Relaxed structures: KHgSb

One point defect at a time was put into KHgSb: K vacancy; Hg-on-Sb antisite; Hg vacancy. The perfect cell has 24 atoms. Its lattice was held, and the atoms relaxed.

KHgSb (P63/mmc), relaxed in PBEsol (VASP):
{"group": "P6_3/mmc", "cell": {"a": 4.807, "c": 10.173}, "sites": [["Hg", "2c", "1/3", "2/3", 0.25], ["K", "2a", 0, 0, 0], ["Sb", "2d", "1/3", "2/3", 0.75]]}

A neutral K vacancy in KHgSb (P63/mmc), 24-atom cell, relaxed in PBEsol (VASP):
{"group": "P-3m1", "cell": {"a": 9.614, "c": 10.173}, "sites": [["Hg", "2d", "1/3", "2/3", 0.2531], ["Hg", "6i", 0.1655, 0.331, 0.7584], ["K", "1b", 0, 0, 0.5], ["K", "3e", 0, 0.5, 0], ["K", "3f", 0, 0.5, 0.5], ["Sb", "2d", "1/3", "2/3", 0.751], ["Sb", "6i", 0.1668, 0.3336, 0.2522]]}

A neutral Hg-on-Sb antisite in KHgSb (P63/mmc), 24-atom cell, spin-polarized, relaxed in PBEsol (VASP):
{"group": "P-6m2", "cell": {"a": 9.614, "c": 10.173}, "sites": [["Hg", "1a", 0, 0, 0], ["Hg", "1b", 0, 0, 0.5], ["Hg", "1d", "1/3", "2/3", 0.5], ["Hg", "3j", 0.5001, 0.0002, 0], ["Hg", "3k", 0.3359, 0.1679, 0.5], ["K", "2i", "2/3", "1/3", 0.2477], ["K", "6n", 0.1698, 0.3396, 0.2489], ["Sb", "1c", "1/3", "2/3", 0], ["Sb", "3j", 0.3325, 0.1662, 0], ["Sb", "3k", 0.0014, 0.5007, 0.5]]}

A neutral Hg vacancy in KHgSb (P63/mmc), 24-atom cell, relaxed in PBEsol (VASP):
{"group": "P-6m2", "cell": {"a": 9.614, "c": 10.173}, "sites": [["Hg", "1e", "2/3", "1/3", 0], ["Hg", "3j", 0.1669, 0.3337, 0], ["Hg", "3k", 0.0112, 0.5056, 0.5], ["K", "2h", "1/3", "2/3", 0.2539], ["K", "6n", 0.3281, 0.164, 0.2539], ["Sb", "1a", 0, 0, 0], ["Sb", "1f", "2/3", "1/3", 0.5], ["Sb", "3j", 0.5001, 0.0003, 0], ["Sb", "3k", 0.1602, 0.3204, 0.5]]}
